Crystal record: EuCo3Ag2 (P6/mmm)

This crystal was built from CeCo3Ag2 (P6/mmm; itself made from CeCo3Cu2 by substitution) by replacing Ce by Eu.

How was it computed?
We optimised the atoms and lattice with plane-wave PBEsol in VASP, keeping the symmetry. We then ran all-electron PBE (FLEUR) on the result. For comparison we relaxed it with the machine-learned potential PET-OMat-S.

Computing times, on virtual CPUs of a shared server
Method | k-points | One run
PBEsol (VASP) | 9×9×9 | 3.8 min on 16 CPUs
PET-OMat-S | n/a | under 1 s on 1 CPU
One run is the wall time to compute the 6-atom cell from scratch, at fixed geometry with those k-points, plus any analysis of its bands, orbitals and charges, which differs between methods.

The density of states is a broadened average over interpolated bands, and can be 20% or more from the value at the Fermi level itself. The orbitals' densities at the program's own Fermi level add up to more than the PBEsol density of states. Two such values in three are over 10% too low, and some by half. PBEsol: The 4f electrons are frozen in the core as in Lu3+, so there are no 4f levels or moments; without U the 4f levels lie too near the Fermi level. PBE: The open 4f shell is treated as ordinary bands, which puts it at or too near the Fermi level, so gaps aren't realistic. The spins were started parallel, and another order may lie lower.

Where are the atoms?
The crystal is hexagonal (P6/mmm). Its primitive cell in POSCAR format:
EuCo3Ag2
1.0
5.0534 0 0
-2.5267 4.3764 0
0 0 4.3573
Co Ag Eu
3 2 1
Direct
0.5 0 0.5
0 0.5 0.5
0.5 0.5 0.5
0.3333 0.6667 0
0.6667 0.3333 0
0 0 0

What does the calculation predict?
Property | PBEsol | PET-OMat-S | PBE
Formation energy (eV/atom) | 0.217 | 0.171 | n/a
Spin moment per atom (μB) | 1.83 | n/a | 1.83
Volume per atom (Å³) | 16.06 | 17.02 | n/a
Bulk modulus (GPa) | n/a | 96 | n/a
Density of states at E_F (states/eV per atom) | 1.98 | n/a | 1.65

It has no band gap in PBEsol, and the states at the Fermi level are mainly Eu f and Co d.

What is known of its stability?
At 0 K, PET-OMat-S finds no imaginary vibration in a supercell of 48 atoms. In PBEsol it is unstable against its elements.